Relaxed structures: Zn2Si2PAs3

In Zn2Si2PAs3, one Si atom in 12 was replaced by Ga, In or Sn. All runs used one cell of 48 atoms, in which the atoms and the lattice relaxed.

Zn2Si2PAs3 (C2), relaxed in r2SCAN+D3(BJ)-ATM (our DFT code):
{"group": "C2", "cell": {"a": 12.067, "b": 5.535, "c": 5.515, "beta": 116.85}, "sites": [["As", "2a", 0, 0.2725, 0], ["As", "4c", 0.2499, 0.7601, 0.2608], ["P", "2b", 0, 0.7405, 0.5], ["Si", "4c", 0.1232, 0.5141, 0.3786], ["Zn", "4c", 0.1211, 0.0002, 0.8621]]}

Zn2Si2PAs3 (C2), relaxed in LDA (CP2K):
{"group": "C2", "cell": {"a": 12.009, "b": 5.498, "c": 5.476, "beta": 116.72}, "sites": [["As", "2a", 0, 0.2695, 0], ["As", "4c", 0.2499, 0.7606, 0.2577], ["P", "2b", 0, 0.7424, 0.5], ["Si", "4c", 0.1232, 0.5144, 0.3786], ["Zn", "4c", 0.121, 0.9999, 0.8612]]}

Ga substituting for Si in Zn2Si2PAs3 (C2), 1 in 12, relaxed in r2SCAN (our DFT code):
48
Lattice="3.5644 -8.3335 4.9551 -3.5601 -8.3329 -4.9572 5.0076 -0.0025 -9.8989" pbc="T T T"
As 2.64 -12.439 -11.204
As 2.588 -6.891 -11.179
Zn 0.719 -8.336 -10.594
As 5 -4.038 -9.884
Zn 3.197 -11.109 -9.223
Zn 3.182 -5.558 -9.214
As 1.309 -9.672 -8.644
Si 5.555 -13.813 -8.021
Si 5.556 -8.256 -8.025
Si 5.555 -2.688 -8.023
P 3.774 -12.536 -7.427
P 3.757 -7 -7.422
P 3.744 -1.447 -7.426
Si 1.976 -13.806 -6.846
Si 1.961 -8.288 -6.842
Si 1.953 -2.717 -6.797
As 0.115 -12.468 -6.254
As 0.142 -6.889 -6.255
As 6.199 -9.654 -6.228
Zn 4.318 -11.102 -5.639
Zn -1.714 -8.338 -5.631
Zn 4.353 -5.574 -5.619
As 2.487 -15.146 -4.954
As 2.495 -9.629 -5.002
As 2.519 -4.08 -4.943
Zn 0.694 -11.115 -4.301
Zn 6.78 -8.316 -4.259
Zn 0.667 -5.554 -4.264
As 4.883 -12.434 -3.656
As 4.941 -6.866 -3.662
As -1.17 -9.658 -3.65
Si 3.055 -13.811 -3.082
Ga 3.044 -8.255 -3.075
Si 3.053 -2.719 -3.078
P 1.262 -12.538 -2.485
P 1.184 -6.954 -2.459
P 1.265 -1.449 -2.453
Si -0.532 -13.807 -1.882
Si -0.565 -8.222 -1.865
Si -0.544 -2.698 -1.868
As 3.715 -9.697 -1.245
Zn 1.83 -11.103 -0.683
Zn 1.787 -5.564 -0.68
As 0.037 -15.149 -0.012
As 0.004 -9.59 -0.008
Zn 4.257 -8.362 0.698
As 2.367 -12.43 1.296
As 2.39 -6.891 1.289

Ga substituting for Si in Zn2Si2PAs3 (C2), 1 in 12, relaxed in PBEsol (our DFT code):
48
Lattice="3.5612 -8.3027 4.943 -3.5568 -8.3022 -4.9454 4.9855 -0.0028 -9.8625" pbc="T T T"
As 2.617 -12.391 -11.154
As 2.562 -6.865 -11.128
Zn 0.701 -8.307 -10.565
As 4.977 -4.035 -9.846
Zn 3.181 -11.07 -9.186
Zn 3.166 -5.54 -9.176
As 1.303 -9.634 -8.628
Si 5.534 -13.763 -7.99
Si 5.536 -8.225 -7.995
Si 5.534 -2.676 -7.991
P 3.758 -12.481 -7.401
P 3.74 -6.964 -7.394
P 3.726 -1.432 -7.399
Si 1.963 -13.755 -6.824
Si 1.95 -8.258 -6.819
Si 1.94 -2.706 -6.773
As 0.101 -12.422 -6.222
As 6.172 -9.615 -6.188
As 0.133 -6.86 -6.223
Zn 4.304 -11.064 -5.623
Zn -1.713 -8.309 -5.619
Zn 4.337 -5.555 -5.603
As 2.486 -9.604 -4.98
As 2.473 -15.102 -4.936
As 2.509 -4.078 -4.925
Zn 0.689 -11.079 -4.284
Zn 6.765 -8.286 -4.235
Zn 0.66 -5.531 -4.246
As 4.874 -12.385 -3.652
As -1.162 -9.621 -3.652
As 4.93 -6.843 -3.658
Si 3.045 -13.759 -3.069
Ga 3.033 -8.223 -3.061
Si 3.043 -2.709 -3.065
P 1.257 -12.481 -2.477
P 1.181 -6.918 -2.452
P 1.261 -1.434 -2.442
Si -0.532 -13.755 -1.878
Si -0.567 -8.19 -1.86
Si -0.546 -2.687 -1.862
As 3.698 -9.657 -1.227
Zn 1.822 -11.065 -0.685
Zn 1.779 -5.544 -0.679
As 0.04 -15.106 -0.014
As 0.004 -9.567 -0.009
Zn 4.249 -8.335 0.709
As 2.366 -12.381 1.282
As 2.393 -6.864 1.275

Ga substituting for Si in Zn2Si2PAs3 (C2), 1 in 12, relaxed in r2SCAN+D3(BJ)-ATM (our DFT code):
48
Lattice="3.5508 -8.3007 4.9358 -3.5465 -8.3001 -4.938 4.9876 -0.0026 -9.8599" pbc="T T T"
As 2.629 -12.39 -11.158
As 2.576 -6.864 -11.133
Zn 0.714 -8.303 -10.553
As 4.98 -4.024 -9.845
Zn 3.184 -11.065 -9.187
Zn 3.17 -5.536 -9.177
As 1.305 -9.633 -8.612
Si 5.533 -13.759 -7.989
Si 5.535 -8.224 -7.994
Si 5.533 -2.677 -7.991
P 3.759 -12.485 -7.398
P 3.742 -6.97 -7.393
P 3.729 -1.44 -7.397
Si 1.967 -13.752 -6.819
Si 1.953 -8.256 -6.815
Si 1.944 -2.707 -6.77
As 0.114 -12.419 -6.227
As 6.174 -9.616 -6.201
As 0.141 -6.861 -6.229
Zn 4.302 -11.058 -5.617
Zn -1.708 -8.305 -5.609
Zn 4.335 -5.552 -5.598
As 2.486 -9.593 -4.982
As 2.477 -15.088 -4.934
As 2.509 -4.066 -4.923
Zn 0.691 -11.072 -4.283
Zn 6.755 -8.284 -4.242
Zn 0.665 -5.531 -4.248
As 4.865 -12.385 -3.643
As -1.164 -9.619 -3.637
As 4.922 -6.84 -3.649
Si 3.043 -13.757 -3.07
Ga 3.032 -8.223 -3.062
Si 3.041 -2.709 -3.066
P 1.256 -12.487 -2.475
P 1.18 -6.924 -2.45
P 1.261 -1.441 -2.443
Si -0.53 -13.753 -1.875
Si -0.563 -8.19 -1.858
Si -0.542 -2.688 -1.861
As 3.699 -9.658 -1.238
Zn 1.822 -11.06 -0.681
Zn 1.78 -5.541 -0.677
As 0.037 -15.091 -0.012
As 0.004 -9.554 -0.008
Zn 4.241 -8.329 0.697
As 2.358 -12.381 1.289
As 2.382 -6.864 1.283

Ga substituting for Si in Zn2Si2PAs3 (C2), 1 in 12, relaxed in LDA (CP2K):
48
Lattice="3.5414 -8.2443 4.9119 -3.5364 -8.2437 -4.9145 4.9476 -0.003 -9.7936" pbc="T T T"
As 2.592 -12.303 -11.073
As 2.538 -6.816 -11.047
Zn 0.692 -8.249 -10.493
As 4.939 -4.012 -9.777
Zn 3.155 -10.992 -9.123
Zn 3.14 -5.501 -9.113
As 1.293 -9.565 -8.573
Si 5.494 -13.666 -7.933
Si 5.495 -8.167 -7.938
Si 5.493 -2.656 -7.934
P 3.729 -12.392 -7.35
P 3.712 -6.912 -7.343
P 3.698 -1.418 -7.347
Si 1.947 -13.659 -6.778
Si 1.934 -8.2 -6.771
Si 1.924 -2.686 -6.727
As 0.096 -12.335 -6.176
As 0.126 -6.811 -6.176
As 6.126 -9.547 -6.139
Zn 4.274 -10.987 -5.583
Zn -1.705 -8.251 -5.582
Zn 4.306 -5.515 -5.565
As 2.454 -15.002 -4.901
As 2.469 -9.541 -4.943
As 2.49 -4.054 -4.891
Zn 0.681 -11.002 -4.254
Zn 6.719 -8.229 -4.204
Zn 0.653 -5.491 -4.218
As 4.843 -12.297 -3.629
As -1.154 -9.552 -3.632
As 4.896 -6.796 -3.635
Si 3.024 -13.663 -3.047
Ga 3.012 -8.165 -3.04
Si 3.021 -2.69 -3.042
P 1.248 -12.391 -2.46
P 1.173 -6.866 -2.435
P 1.252 -1.421 -2.425
Si -0.53 -13.658 -1.866
Si -0.563 -8.131 -1.848
Si -0.543 -2.668 -1.85
As 3.671 -9.586 -1.215
Zn 1.81 -10.987 -0.679
Zn 1.768 -5.504 -0.672
As 0.04 -15.005 -0.014
As 0.004 -9.505 -0.009
Zn 4.221 -8.276 0.707
As 2.354 -12.293 1.27
As 2.38 -6.816 1.263

In substituting for Si in Zn2Si2PAs3 (C2), 1 in 12, relaxed in r2SCAN (our DFT code):
48
Lattice="3.5862 -8.3533 4.971 -3.5782 -8.3525 -4.9755 5.0241 -0.0051 -9.9249" pbc="T T T"
As 2.66 -12.462 -11.246
As 2.548 -6.91 -11.197
Zn 0.679 -8.357 -10.634
As 5.005 -4.039 -9.897
Zn 3.209 -11.132 -9.253
Zn 3.184 -5.573 -9.237
As 1.297 -9.702 -8.703
Si 5.576 -13.851 -8.039
Si 5.58 -8.277 -8.048
Si 5.576 -2.687 -8.04
P 3.81 -12.553 -7.451
P 3.773 -7.024 -7.446
P 3.752 -1.463 -7.443
Si 2.008 -13.814 -6.862
Si 1.96 -8.318 -6.906
Si 1.977 -2.758 -6.798
As 0.151 -6.908 -6.287
As 6.24 -9.667 -6.242
Zn 4.372 -11.135 -5.665
Zn 4.391 -5.582 -5.654
Zn -1.699 -8.36 -5.645
As 2.47 -9.733 -5.129
As 2.487 -15.171 -4.967
As 2.546 -4.121 -4.946
Zn 0.664 -11.165 -4.328
Zn 6.867 -8.346 -4.275
Zn 0.638 -5.542 -4.3
As 4.904 -12.462 -3.66
As -1.178 -9.674 -3.652
As 5.089 -6.82 -3.701
Si 3.07 -13.842 -3.094
In 3.058 -8.278 -3.082
Si 3.068 -2.736 -3.087
P 1.269 -12.567 -2.5
P 1.068 -6.891 -2.435
P 1.284 -1.465 -2.436
Si -0.528 -13.838 -1.893
Si -0.617 -8.228 -1.854
Si -0.544 -2.703 -1.868
As 3.681 -4.168 -1.313
As 3.777 -9.802 -1.134
Zn 1.816 -11.142 -0.682
Zn 1.774 -5.562 -0.655
As 0.076 -15.178 -0.024
As 0.002 -9.603 -0.011
Zn 4.294 -8.377 0.748
As 2.36 -12.448 1.309
As 2.405 -6.91 1.296

In substituting for Si in Zn2Si2PAs3 (C2), 1 in 12, relaxed in PBEsol (our DFT code):
48
Lattice="3.5818 -8.3215 4.9579 -3.5739 -8.321 -4.9628 5.0013 -0.0053 -9.887" pbc="T T T"
As 2.636 -12.412 -11.194
As 2.522 -6.884 -11.143
Zn 0.66 -8.328 -10.603
As 4.981 -4.035 -9.857
Zn 3.192 -11.092 -9.214
Zn 3.168 -5.554 -9.198
As 1.292 -9.663 -8.685
Si 5.554 -13.801 -8.006
Si 5.558 -8.245 -8.016
Si 5.555 -2.674 -8.008
P 3.792 -12.498 -7.424
P 3.756 -6.988 -7.417
P 3.733 -1.447 -7.416
Si 1.949 -8.286 -6.88
Si 1.994 -13.763 -6.838
Si 1.963 -2.745 -6.775
As 0.142 -6.878 -6.254
As 6.212 -9.627 -6.203
Zn 4.359 -11.095 -5.648
Zn -1.697 -8.331 -5.632
Zn 4.372 -5.563 -5.638
As 2.46 -9.708 -5.104
As 2.471 -15.126 -4.948
As 2.535 -4.117 -4.928
Zn 0.658 -11.128 -4.31
Zn 6.852 -8.316 -4.251
Zn 0.631 -5.517 -4.283
As 4.893 -12.412 -3.657
As -1.169 -9.636 -3.653
As 5.076 -6.797 -3.698
Si 3.059 -13.789 -3.081
In 3.047 -8.245 -3.069
Si 3.058 -2.724 -3.074
P 1.263 -12.51 -2.493
P 1.066 -6.855 -2.43
P 1.28 -1.45 -2.424
Si -0.529 -13.785 -1.888
Si -0.545 -2.691 -1.862
Si -0.618 -8.196 -1.849
As 3.662 -4.153 -1.294
As 3.756 -9.759 -1.116
Zn 1.805 -11.101 -0.685
Zn 1.766 -5.542 -0.654
As 0.08 -15.134 -0.027
As 0.002 -9.579 -0.012
Zn 4.283 -8.347 0.76
As 2.357 -12.397 1.294
As 2.406 -6.882 1.281

In substituting for Si in Zn2Si2PAs3 (C2), 1 in 12, relaxed in r2SCAN+D3(BJ)-ATM (our DFT code):
48
Lattice="3.5726 -8.3201 4.9518 -3.5645 -8.3194 -4.9563 5.0036 -0.0051 -9.8855" pbc="T T T"
As 2.648 -12.412 -11.2
As 2.535 -6.883 -11.151
Zn 0.673 -8.324 -10.593
As 4.985 -4.025 -9.857
Zn 3.195 -11.088 -9.216
Zn 3.171 -5.551 -9.201
As 1.292 -9.664 -8.672
Si 5.554 -13.797 -8.007
Si 5.558 -8.244 -8.016
Si 5.554 -2.677 -8.008
P 3.795 -12.502 -7.422
P 3.758 -6.995 -7.417
P 3.736 -1.456 -7.414
Si 1.952 -8.285 -6.879
Si 1.999 -13.759 -6.834
Si 1.968 -2.747 -6.772
As 0.149 -6.88 -6.262
As 6.215 -9.628 -6.216
Zn 4.357 -11.091 -5.642
Zn -1.692 -8.327 -5.623
Zn 4.372 -5.561 -5.633
As 2.46 -9.697 -5.109
As 2.476 -15.112 -4.947
As 2.536 -4.107 -4.926
Zn 0.66 -11.121 -4.31
Zn 6.842 -8.314 -4.258
Zn 0.635 -5.519 -4.285
As 5.07 -6.793 -3.689
As 4.885 -12.412 -3.647
As -1.172 -9.635 -3.639
Si 3.058 -13.787 -3.082
In 3.045 -8.244 -3.07
Si 3.056 -2.725 -3.075
P 1.263 -12.516 -2.49
P 1.063 -6.861 -2.426
P 1.279 -1.458 -2.426
Si -0.526 -13.783 -1.885
Si -0.542 -2.692 -1.861
Si -0.615 -8.196 -1.846
As 3.665 -4.151 -1.306
As 3.76 -9.763 -1.127
Zn 1.807 -11.097 -0.68
Zn 1.767 -5.54 -0.651
As 0.077 -15.12 -0.025
As 0.002 -9.567 -0.011
Zn 4.278 -8.343 0.747
As 2.351 -12.398 1.302
As 2.397 -6.882 1.29

In substituting for Si in Zn2Si2PAs3 (C2), 1 in 12, relaxed in LDA (CP2K):
48
Lattice="3.5618 -8.2632 4.9269 -3.5534 -8.2627 -4.9321 4.963 -0.0056 -9.8183" pbc="T T T"
As 2.61 -12.324 -11.114
As 2.5 -6.835 -11.064
Zn 0.654 -8.27 -10.53
As 4.943 -4.012 -9.788
Zn 3.165 -11.015 -9.151
Zn 3.141 -5.515 -9.136
As 1.282 -9.595 -8.629
Si 5.514 -13.705 -7.95
Si 5.517 -8.187 -7.96
Si 5.513 -2.655 -7.951
P 3.763 -12.409 -7.373
P 3.727 -6.936 -7.366
P 3.705 -1.433 -7.364
Si 1.977 -13.667 -6.793
Si 1.934 -8.228 -6.831
Si 1.947 -2.725 -6.729
As 6.165 -9.56 -6.154
As 0.135 -6.829 -6.207
Zn 4.329 -11.02 -5.608
Zn -1.688 -8.273 -5.595
Zn 4.34 -5.523 -5.6
As 2.443 -9.646 -5.068
As 2.453 -15.027 -4.914
As 2.515 -4.092 -4.894
Zn 0.65 -11.05 -4.279
Zn 0.625 -5.478 -4.254
Zn 6.804 -8.259 -4.22
As 5.041 -6.749 -3.676
As 4.862 -12.325 -3.634
As -1.161 -9.568 -3.634
Si 3.038 -13.692 -3.059
Si 3.036 -2.705 -3.051
In 3.027 -8.188 -3.049
P 1.253 -12.42 -2.475
P 1.059 -6.804 -2.413
P 1.27 -1.436 -2.407
Si -0.527 -13.688 -1.876
Si -0.543 -2.672 -1.85
Si -0.612 -8.137 -1.838
As 3.636 -4.122 -1.278
As 3.729 -9.689 -1.104
Zn 1.793 -11.023 -0.68
Zn 1.756 -5.503 -0.648
As 0.079 -15.034 -0.027
As 0.001 -9.517 -0.013
Zn 4.256 -8.288 0.757
As 2.345 -12.309 1.281
As 2.394 -6.833 1.27

Sn substituting for Si in Zn2Si2PAs3 (C2), 1 in 12, relaxed in r2SCAN (our DFT code):
48
Lattice="3.5898 -8.3647 4.9663 -3.5776 -8.3629 -4.972 5.0309 -0.007 -9.92" pbc="T T T"
As 2.67 -12.486 -11.241
As 2.582 -6.917 -11.204
Zn 0.711 -8.369 -10.622
As 5.036 -9.623 -9.925
As 5.015 -4.048 -9.902
Zn 3.217 -11.149 -9.252
Zn 3.197 -5.579 -9.235
As 1.31 -9.716 -8.675
Si 5.585 -13.87 -8.043
Si 5.589 -8.288 -8.046
Si 5.582 -2.704 -8.039
P 3.81 -12.58 -7.451
P 3.784 -7.036 -7.446
P 3.768 -1.468 -7.437
Si 1.964 -8.301 -6.902
Si 2.014 -13.828 -6.836
Si 1.996 -2.764 -6.809
As 6.249 -9.687 -6.252
As 0.143 -6.916 -6.286
Zn 4.391 -11.158 -5.666
Zn 4.378 -5.569 -5.666
Zn -1.717 -8.364 -5.647
As 2.465 -9.75 -5.126
As 2.512 -15.197 -4.964
As 2.542 -4.107 -4.945
Zn 0.652 -11.186 -4.309
Zn 6.875 -8.372 -4.28
Zn 0.643 -5.543 -4.306
As 4.912 -12.486 -3.66
As -1.188 -9.692 -3.659
As 5.093 -6.824 -3.705
Si 3.073 -13.858 -3.094
Sn 3.075 -8.297 -3.084
Si 3.065 -2.731 -3.085
P 1.269 -12.595 -2.493
P 1.089 -6.913 -2.44
P 1.279 -1.466 -2.448
Si -0.527 -13.859 -1.888
Si -0.611 -8.267 -1.854
Si -0.545 -2.702 -1.866
As 3.693 -4.162 -1.315
As 3.775 -9.824 -1.133
Zn 1.8 -11.173 -0.671
Zn 1.789 -5.559 -0.649
As 0.061 -15.196 -0.019
Zn 4.3 -8.364 0.747
As 2.37 -12.472 1.316
As 2.403 -6.916 1.3

Sn substituting for Si in Zn2Si2PAs3 (C2), 1 in 12, relaxed in r2SCAN+D3(BJ)-ATM (our DFT code):
48
Lattice="3.5712 -8.3338 4.9484 -3.5679 -8.3331 -4.9497 5.0088 -0.0018 -9.8783" pbc="T T T"
As 2.649 -12.43 -11.189
As 2.562 -6.89 -11.15
Zn 0.698 -8.334 -10.578
As 4.99 -4.026 -9.859
Zn 3.198 -11.105 -9.207
Zn 3.181 -5.554 -9.195
As 1.298 -9.678 -8.643
Si 5.555 -13.818 -8
Si 5.56 -8.253 -8.009
Si 5.558 -2.686 -8.004
P 3.786 -12.532 -7.413
P 3.761 -7.005 -7.411
P 3.751 -1.456 -7.405
Si 1.951 -8.27 -6.872
Si 1.992 -13.777 -6.81
Si 1.986 -2.746 -6.781
As 0.141 -6.889 -6.252
As 6.218 -9.645 -6.217
Zn 4.37 -11.113 -5.638
Zn -1.71 -8.335 -5.622
Zn 4.359 -5.546 -5.642
As 2.45 -9.714 -5.096
As 2.488 -15.137 -4.94
As 2.531 -4.091 -4.923
Zn 0.641 -11.145 -4.286
Zn 6.846 -8.338 -4.256
Zn 0.639 -5.521 -4.286
As 5.069 -6.8 -3.69
As 4.885 -12.436 -3.641
As -1.187 -9.653 -3.641
Si 3.055 -13.806 -3.074
Sn 3.062 -8.261 -3.067
Si 3.053 -2.716 -3.068
P 1.256 -12.549 -2.481
P 1.078 -6.888 -2.429
P 1.272 -1.458 -2.435
Si -0.534 -13.808 -1.88
Si -0.545 -2.694 -1.865
Si -0.615 -8.232 -1.847
As 3.669 -4.149 -1.304
As 3.753 -9.784 -1.125
Zn 1.786 -11.131 -0.67
Zn 1.776 -5.54 -0.645
As 0.06 -15.144 -0.017
As -0.002 -9.582 -0.006
Zn 4.279 -8.332 0.747
As 2.349 -12.43 1.307
As 2.388 -6.892 1.293

Sn substituting for Si in Zn2Si2PAs3 (C2), 1 in 12, relaxed in LDA (CP2K):
48
Lattice="3.5584 -8.2747 4.92 -3.5537 -8.2739 -4.9221 4.9659 -0.0026 -9.8052" pbc="T T T"
As 2.61 -12.341 -11.095
As 2.529 -6.839 -11.057
Zn 0.684 -8.277 -10.508
As 4.963 -9.533 -9.811
As 4.947 -4.014 -9.785
Zn 3.167 -11.029 -9.136
Zn 3.15 -5.517 -9.125
As 1.29 -9.606 -8.594
Si 5.515 -13.721 -7.941
Si 5.519 -8.194 -7.947
Si 5.516 -2.666 -7.942
P 3.755 -12.438 -7.361
P 3.73 -6.944 -7.357
P 3.718 -1.435 -7.35
Si 1.97 -13.681 -6.762
Si 1.931 -8.209 -6.818
Si 1.961 -2.723 -6.736
As 6.166 -9.577 -6.153
As 0.124 -6.837 -6.195
Zn 4.337 -11.039 -5.6
Zn -1.709 -8.276 -5.593
Zn 4.321 -5.506 -5.604
As 2.433 -9.658 -5.052
As 2.469 -15.047 -4.903
As 2.506 -4.073 -4.888
Zn 0.633 -11.066 -4.252
Zn 0.631 -5.483 -4.252
Zn 6.797 -8.282 -4.215
As 5.032 -6.753 -3.674
As 4.861 -12.346 -3.627
As -1.175 -9.583 -3.636
Si 3.034 -13.707 -3.048
Sn 3.046 -8.207 -3.046
Si 3.034 -2.695 -3.043
P 1.244 -12.449 -2.464
P 1.084 -6.834 -2.415
P 1.261 -1.436 -2.419
Si -0.534 -13.71 -1.866
Si -0.546 -2.674 -1.852
Si -0.609 -8.174 -1.839
As 3.64 -4.116 -1.274
As 3.717 -9.706 -1.105
Zn 1.773 -11.052 -0.668
Zn 1.767 -5.502 -0.643
As 0.057 -15.054 -0.016
Zn 4.254 -8.272 0.75
As 2.349 -12.336 1.286
As 2.384 -6.839 1.274
